Sr2HgF6 (Immm)

This crystal was modelled from Ca2HgF6 (Immm) by replacing Ca by Sr.

We optimised the atoms and lattice with plane-wave r2SCAN in our DFT code, keeping the symmetry. We then ran the hybrid HSE06 (our DFT code) on the result. For comparison we relaxed it with PBEsol (our DFT code) and the machine-learned potential SevenNet-0.

Computing times, on virtual CPUs of a shared AMD EPYC server
Method | k-points | One run
r2SCAN (our DFT code) | 7×7×7 | 50 s on 1 CPU
PBEsol (our DFT code) | 7×7×7 | 36 s on 1 CPU
r2SCAN+D3(BJ)-ATM (our DFT code) | 7×7×7 | 30 s on 1 CPU
TASK (VASP) | 7×7×7 | not given
HSE06 (our DFT code) | 4×4×4 | 50 s on 1 CPU
HSE06+BSE (VASP) | 6×6×6 | not given
SevenNet-0 | n/a | under 1 s on 1 CPU
One run is the wall time to compute the 9-atom cell from scratch, at fixed geometry with those k-points, plus any analysis of its bands, orbitals and charges, which differs between methods. The time of a method with +BSE in its name includes its semilocal bands and screening, but not the run whose gap it borrows.

Spin-orbit coupling is left out of the properties listed below, though the crystal holds Hg.

Property | Method and value
Band gap (eV) | r2SCAN gives 3.65, HSE06 gives 5.04, PBEsol gives 3.01
Formation energy (eV/atom) | r2SCAN gives −3.359, PBEsol gives −3.102, SevenNet-0 gives −3.064
Volume per atom (Å³) | r2SCAN gives 15.52, PBEsol gives 15.33, SevenNet-0 gives 16.18
Mean static permittivity | r2SCAN gives 8.2, PBEsol gives 9.0
Bulk modulus (GPa) | PBEsol gives 81
Harmonic-mean electron mass (m_e) | r2SCAN gives 0.720, PBEsol gives 0.687
Mean electronic permittivity | r2SCAN gives 2.49, PBEsol gives 2.69
Shear modulus (GPa) | PBEsol gives 23

In r2SCAN the gap is nearly direct; the valence edge is mainly F p and Hg d. TASK in the program VASP disagrees on the harmonic-mean electron mass, giving 1.062 m_e. Excitons were added by the Bethe-Salpeter equation (HSE06+BSE, in VASP), on PBEsol bands moved rigidly to the gap of HSE06. In tests, such excitons' binding energies lay up to 35% above those of published calculations. The ions are held still. In a polar crystal their screening weakens the real binding, at times severalfold if it is well under 1 eV. The equation's k-mesh and limited bands can put its refractive index 5% off, or 10% near the absorption edge. HSE06's gap is often 1 to 3 eV too narrow in a wide-gap crystal, and about 1 eV in a thin film, which puts the excitons too low by as much, and an index up to 15% too high. In HSE06+BSE, the lowest direct exciton's binding energy is 1.74 eV and the mean refractive index at 589 nm is 1.65. The binding energy counts from the smallest direct gap, and that exciton is dark or weak.

At 0 K, r2SCAN finds no imaginary vibration at the zone centre, though SevenNet-0 finds it unstable against strain.

data_Sr2HgF6
_symmetry_space_group_name_H-M 'Immm'
_symmetry_Int_Tables_number 71
_cell_length_a 4.045
_cell_length_b 5.709
_cell_length_c 12.101
_cell_angle_alpha 90
_cell_angle_beta 90
_cell_angle_gamma 90
loop_
_atom_site_label
_atom_site_fract_x
_atom_site_fract_y
_atom_site_fract_z
F1 0.5 0.2413 0
F2 0 0.2456 0.1634
Sr1 0 0 0.3347
Hg1 0 0 0

Sr has 8 F at 2.49 to 2.50 Å; Hg has 8 F at 2.42 to 2.45 Å.